Computed properties of WCoAs (P4/nmm)

This crystal was built from MnCoAs (P4/nmm; itself made from LiFeAs by substitution) by replacing Mn by W.

Structure relaxed by LDA in the program VASP. Also run on that structure: r2SCAN (VASP) and PBE (GPAW). Relaxed separately: the machine-learned potential PET-OMat-S.

Computing times, on virtual CPUs of a shared server
Method | k-points | One run
LDA (VASP) | 11×11×6 | not given
PBE (GPAW) | 11×11×6 | 1.9 min on 6 CPUs
r2SCAN (VASP) | 11×11×6 | not given
PET-OMat-S | n/a | under 1 s on 1 CPU
One run is the wall time to compute the 6-atom cell from scratch, at fixed geometry with those k-points, plus any analysis of its bands, orbitals and charges, which differs between methods.

A machine-learned potential finds that this structure, once disturbed, distorts and gains at least 18 meV per atom. The density of states is a broadened average over interpolated bands, and can be 20% or more from the value at the Fermi level itself. The spins were started parallel, and another order may lie lower.

{"space_group": "P4/nmm (No. 129, origin choice 1)", "abc_angstrom": [3.596, 3.596, 6.053], "angles": [90, 90, 90], "sites": [["W", "2c", 0, 0.5, 0.1382], ["Co", "2b", 0, 0, 0.5], ["As", "2c", 0.5, 0, 0.2657]]}

Formation energy (eV/atom): LDA gives 0.019, PET-OMat-S gives 0.112
Spin moment per atom (μB): LDA gives 0.05, r2SCAN gives 0.02, PBE gives 0.07
Volume per atom (Å³): LDA gives 13.04, PET-OMat-S gives 13.72
Density of states at E_F (states/eV per atom): LDA gives 0.96, r2SCAN gives 0.52, PBE gives 0.87

It has no band gap in LDA, and the states at the Fermi level are mainly W d and Co d.

At 0 K, PET-OMat-S finds it unstable against strain.